Relaxed structures: SrLaIr2Ga2

Films of SrLaIr2Ga2 with (11-20) faces were cut to different thicknesses. Each has the bulk's composition, and bare surfaces. The in-plane lattice was held at the bulk's, and all atoms relaxed.

The (11-20) surface of SrLaIr2Ga2 (P-3m1), 4.3 Å film, relaxed in r2SCAN:
12
Lattice="8.684 0 0 0 7.4181 0 0 0 15.1398" pbc="T T F"
Ga 2.881 0 6.016
Ga 5.803 0 6.016
La 4.342 3.709 6.213
Sr 0 3.709 7.085
Ir 2.596 1.854 7.57
Ir 6.088 1.855 7.57
Ir 2.596 5.563 7.57
Ir 6.088 5.564 7.57
Sr 0 0 8.055
La 4.342 0 8.927
Ga 2.881 3.709 9.124
Ga 5.803 3.709 9.124

The (11-20) surface of SrLaIr2Ga2 (P-3m1), 4.3 Å film, relaxed in PBEsol:
12
Lattice="8.3706 0 0 0 7.4215 0 0 0 15.1398" pbc="T T F"
Ga 2.797 0.013 6.014
Ga 5.574 7.409 6.014
La 4.185 3.711 6.178
Sr 0 3.711 7.097
Ir 5.817 1.849 7.563
Ir 2.554 1.862 7.577
Ir 2.554 5.573 7.563
Ir 5.817 5.559 7.577
Sr 0 0 8.043
La 4.185 0 8.962
Ga 2.797 3.724 9.125
Ga 5.574 3.698 9.125

The (11-20) surface of SrLaIr2Ga2 (P-3m1), 6.4 Å film, relaxed in r2SCAN:
18
Lattice="8.684 0 0 0 7.4181 0 0 0 17.2796" pbc="T T F"
Ga 6.385 1.069 6.543
Sr 0 3.709 6.539
Ga 2.299 6.349 6.543
Ir 2.686 1.359 6.61
La 4.342 3.709 6.604
Ir 5.998 6.059 6.61
Sr 0 0 8.64
La 4.342 0 8.64
Ir 6.453 2.42 8.64
Ga 2.191 2.517 8.64
Ga 6.493 4.901 8.64
Ir 2.231 4.999 8.64
Ga 6.385 1.069 10.737
Ir 2.686 1.359 10.67
Sr 0 3.709 10.741
La 4.342 3.709 10.675
Ir 5.998 6.059 10.67
Ga 2.299 6.349 10.737

The (11-20) surface of SrLaIr2Ga2 (P-3m1), 6.4 Å film, relaxed in PBEsol:
18
Lattice="8.3706 0 0 0 7.4215 0 0 0 17.2796" pbc="T T F"
Ga 5.876 1.124 6.476
Ir 3.107 1.297 6.532
Ir 5.263 6.125 6.532
Ga 2.495 6.298 6.476
La 4.185 3.711 6.557
Sr 0 3.711 6.691
Sr 0 0 8.64
La 4.185 0 8.64
Ga 2.241 2.427 8.64
Ir 6.252 2.474 8.64
Ir 2.119 4.947 8.64
Ga 6.13 4.995 8.64
Sr 0 3.711 10.589
Ir 3.107 1.297 10.748
La 4.185 3.711 10.723
Ir 5.263 6.125 10.748
Ga 5.876 1.124 10.804
Ga 2.495 6.298 10.804

The (11-20) surface of SrLaIr2Ga2 (P-3m1), 8.6 Å film, relaxed in r2SCAN:
24
Lattice="8.684 0 0 0 7.4181 0 0 0 19.4194" pbc="T T F"
La 4.342 3.709 6.51
Ga 6.054 1.138 6.63
Sr 0 3.709 6.593
Ga 2.63 6.28 6.63
Ir 3.422 1.19 6.702
Ir 5.262 6.228 6.702
Ga 2.159 2.342 8.507
Ga 6.525 5.076 8.507
Ir 6.546 2.541 8.617
Ir 2.138 4.877 8.617
Sr 0 0 8.665
La 4.342 0 9.08
La 4.342 3.709 10.339
Ir 2.138 1.168 10.802
Sr 0 3.709 10.755
Ir 6.546 6.25 10.802
Ga 6.525 1.367 10.913
Ga 2.159 6.051 10.913
Ir 5.262 2.519 12.718
Ir 3.422 4.899 12.718
Sr 0 0 12.827
Ga 2.63 2.571 12.79
Ga 6.054 4.847 12.79
La 4.342 0 12.91

The (11-20) surface of SrLaIr2Ga2 (P-3m1), 8.6 Å film, relaxed in PBEsol:
24
Lattice="8.3706 0 0 0 7.4215 0 0 0 19.4194" pbc="T T F"
Ga 5.849 1.138 6.586
Sr 0 3.711 6.575
La 4.185 3.711 6.565
Ga 2.522 6.284 6.586
Ir 3.251 1.199 6.691
Ir 5.12 6.223 6.691
Ga 2.058 2.349 8.542
Ga 6.313 5.073 8.542
Sr 0 0 8.642
Ir 6.295 2.544 8.594
Ir 2.076 4.878 8.594
La 4.185 0 9.042
La 4.185 3.711 10.378
Ir 2.076 1.167 10.825
Sr 0 3.711 10.777
Ir 6.295 6.254 10.825
Ga 6.313 1.362 10.877
Ga 2.058 6.059 10.877
Ir 5.12 2.512 12.729
Ir 3.251 4.91 12.729
Sr 0 0 12.844
Ga 2.522 2.573 12.833
Ga 5.849 4.848 12.833
La 4.185 0 12.855
